Relaxed structures: BaCu3O4

In BaCu3O4, one Cu atom in 12 (site 2 of 2) was replaced by Ge or As. All runs used one cell of 32 atoms, in which the atoms and the lattice relaxed.

Ge substituting for Cu (site 2 of 2) in BaCu3O4 (Cmmm), 1 in 12, spin-polarized, relaxed in r2SCAN:
32
Lattice="-5.5355 0 -3.9098 5.5355 0 -3.9098 0 -11.1318 -3.9098" pbc="T T T"
O -1.42 -9.681 -9.774
O 1.381 -9.712 -9.774
Cu -0.007 -8.355 -9.774
Ba 0 -11.061 -7.82
Ba -2.768 -5.685 -7.777
Cu -2.768 -11.068 -5.865
Cu 2.768 -11.117 -5.865
O -1.381 -9.712 -5.865
O 1.42 -9.681 -5.865
Cu -2.768 -8.377 -5.865
Cu 0.007 -8.355 -5.865
Cu 2.768 -8.31 -5.865
O -4.145 -7.049 -5.865
O -1.39 -7.049 -5.865
O 1.34 -6.969 -5.865
O 4.196 -6.969 -5.865
Cu -5.519 -5.58 -5.865
Cu -0.016 -5.58 -5.865
O -4.181 -4.169 -5.865
O -1.354 -4.169 -5.865
O 1.467 -4.025 -5.865
O 4.068 -4.025 -5.865
Cu -2.768 -2.815 -5.865
Cu -0.046 -2.77 -5.865
Ge 2.768 -2.771 -5.865
O 1.489 -1.477 -5.865
O -1.424 -1.424 -5.865
Ba -2.768 -5.685 -3.952
Ba 0 -11.061 -3.91
Cu 0.046 -2.77 -1.955
O -1.489 -1.477 -1.955
O 1.424 -1.424 -1.955

Ge substituting for Cu (site 2 of 2) in BaCu3O4 (Cmmm), 1 in 12, spin-polarized, relaxed in PBEsol (doubtful):
32
Lattice="-5.5101 0 -3.8896 5.5101 0 -3.8896 0 -11.0426 -3.8896" pbc="T T T"
O -1.412 -9.597 -9.724
O 1.365 -9.64 -9.724
Cu -0.007 -8.295 -9.724
Ba 0 -10.976 -7.779
Ba -2.755 -5.645 -7.734
Cu -2.755 -10.984 -5.834
Cu 2.755 -11.026 -5.834
O -1.365 -9.64 -5.834
O 1.412 -9.597 -5.834
Cu -2.755 -8.302 -5.834
Cu 0.007 -8.295 -5.834
Cu 2.755 -8.229 -5.834
O -4.143 -6.977 -5.834
O -1.367 -6.977 -5.834
O 1.336 -6.909 -5.834
O 4.174 -6.909 -5.834
Cu -5.498 -5.524 -5.834
Cu -0.012 -5.524 -5.834
O -4.146 -4.145 -5.834
O -1.364 -4.145 -5.834
O 1.448 -4.027 -5.834
O 4.062 -4.027 -5.834
Cu -2.755 -2.785 -5.834
Ge 2.755 -2.763 -5.834
Cu -0.048 -2.749 -5.834
O 1.471 -1.462 -5.834
O -1.413 -1.393 -5.834
Ba 0 -10.976 -3.89
Ba -2.755 -5.645 -3.935
Cu 0.048 -2.749 -1.945
O -1.471 -1.462 -1.945
O 1.413 -1.393 -1.945

As substituting for Cu (site 2 of 2) in BaCu3O4 (Cmmm), 1 in 12, spin-polarized, relaxed in r2SCAN:
32
Lattice="-5.4979 0.028 -3.9635 5.4979 0.028 -3.9635 0 -10.9952 -3.8854" pbc="T T T"
O -1.423 -9.524 -9.905
Cu 2.736 -10.939 -9.803
O 1.376 -9.557 -9.807
Cu -0.019 -8.208 -9.844
Cu -0.022 -5.436 -9.849
Ba -0.069 -10.92 -7.874
Ba -2.762 -5.638 -7.806
Cu -2.762 -2.733 -6.053
Cu 2.736 -10.972 -5.961
Cu 2.736 -8.181 -5.964
O -4.187 -4.063 -5.967
O -1.337 -4.063 -5.967
Cu -0.019 -2.686 -5.994
O -1.401 -1.35 -6.026
O 1.397 -9.552 -5.942
Cu -0.008 -8.236 -5.881
O 1.329 -6.858 -5.904
O 4.142 -6.858 -5.904
Cu -0.005 -5.464 -5.886
O 1.425 -3.952 -5.948
O 4.046 -3.952 -5.948
O 1.485 -1.447 -5.857
O -1.403 -9.585 -5.843
Cu -2.762 -8.227 -5.794
O -4.153 -6.903 -5.832
O -1.372 -6.903 -5.832
As 2.736 -2.74 -5.212
Ba 0.042 -10.948 -3.911
Ba -2.762 -5.401 -3.926
O 1.375 -1.378 -2.062
Cu -0.008 -2.714 -2.031
O -1.511 -1.475 -1.893

As substituting for Cu (site 2 of 2) in BaCu3O4 (Cmmm), 1 in 12, spin-polarized, relaxed in PBEsol (doubtful):
32
Lattice="-5.4675 0.0294 -3.9385 5.4675 0.0294 -3.9385 0 -10.9308 -3.8565" pbc="T T T"
O -1.411 -9.455 -9.856
Cu -0.016 -8.16 -9.781
Cu 2.721 -10.869 -9.717
O 1.349 -9.495 -9.724
Ba -0.084 -10.853 -7.825
Ba -2.747 -5.629 -7.749
Cu -2.747 -2.708 -6.056
Cu 2.721 -10.907 -5.95
Cu -0.014 -2.674 -5.958
O -1.385 -1.337 -6.016
O 1.384 -9.485 -5.917
Cu 2.721 -8.127 -5.944
O 1.33 -6.824 -5.875
O 4.111 -6.824 -5.875
O -4.142 -4.037 -5.942
O -1.352 -4.037 -5.942
O 1.406 -3.956 -5.89
O 4.035 -3.956 -5.89
O -1.376 -9.524 -5.786
Cu -0.01 -8.189 -5.843
O -4.145 -6.842 -5.779
O -1.349 -6.842 -5.779
Cu 0.001 -5.419 -5.84
Cu 5.44 -5.419 -5.84
O 1.468 -1.448 -5.798
Cu -2.747 -8.17 -5.724
As 2.721 -2.727 -5.128
Ba 0.058 -10.882 -3.887
Ba -2.747 -5.352 -3.902
O 1.359 -1.367 -2.078
Cu -0.012 -2.703 -2.019
O -1.495 -1.477 -1.86
